Crystal record: BaSr3Cu2O4Se2 (I4mm)

BaSr3Cu2O4Se2 was modelled from Ba2CuO2Se (P4/mmm) by replacing 75% of the Ba by Sr in an ordered pattern.

Structure relaxed by r2SCAN in our DFT code. Also run on that structure: LDA+U (GPAW; U = 5.0 eV on Cu 3d). Relaxed separately: the hybrid HSE06 (our DFT code) and PBEsol (our DFT code).

Computing times, on virtual CPUs of a shared AMD EPYC server
Method | k-points | One run
r2SCAN (our DFT code) | 6×6×6 | 90 s on 1 CPU
PBEsol (our DFT code) | 6×6×6 | 56 s on 1 CPU
LDA+U (GPAW) | 6×6×6 | not given
r2SCAN+rVV10 (our DFT code) | 6×6×6 | 60 s on 1 CPU
HSE06 (our DFT code) | 6×6×6 | 72 s on 8 CPUs
PBEsol+DMFT (w2dynamics) | 6×6×6 | not given
One run is the wall time to compute the 12-atom cell from scratch, at fixed geometry with those k-points, plus any analysis of its bands, orbitals and charges, which differs between methods. DMFT's k-points and times are for primitive cells, which can have fewer atoms, and one run covers its bands and all the iterations of its loop.

HSE06 tends to make a metal's bands too wide and its moments too large, so a GGA is often nearer to measurement. The density of states is a broadened average over interpolated bands, and can be 20% or more from the value at the Fermi level itself.

Property | Method and value
Formation energy (eV/atom) | r2SCAN gives −2.056, HSE06 gives −1.850, PBEsol gives −1.875
Volume per atom (Å³) | r2SCAN gives 18.34, HSE06 gives 18.36, PBEsol gives 17.86
Bulk modulus (GPa) | PBEsol gives 72
Density of states within 0.4 eV of E_F (states/eV per atom) | r2SCAN gives 0.29, HSE06 gives 0.17, PBEsol gives 0.34, LDA+U gives 0.34
Shear modulus (GPa) | PBEsol gives 40
Debye temperature from elasticity (K) | PBEsol gives 331

It has no band gap in r2SCAN, and the states at the Fermi level are mainly Se p and Cu d. It has none in HSE06 either. Dynamical mean-field theory (PBEsol+DMFT in w2dynamics; U = 9.4 eV and J = 0.98 eV on Cu d; a static U of 8 eV on O p and 3 eV on Se p) describes the paramagnet at 600 K. Such results depend on U and J, and some true Mott insulators stay metals. The paramagnet is a Fermi liquid. It has a mass enhancement of 1.0 and no large unscreened d moment.

At 0 K, r2SCAN finds no imaginary vibration at the zone centre. Its r2SCAN energy of mixing from Ba2CuO2Se and Sr2CuO2Se in the P4/mmm structure is +6 meV/atom.

The crystal is tetragonal, I4mm (No. 107), with a = 5.571 Å, c = 14.186 Å. Its sites are O 8c (0.253, 0.253, 0.0025); Cu 4b (0, 1/2, 0.0043); Se 4b (0, 1/2, 0.2434); Sr 2a (0, 0, 0.1202), 2a (0, 0, 0.6204), 2a (0, 0, 0.3825); Ba 2a (0, 0, 0.8714).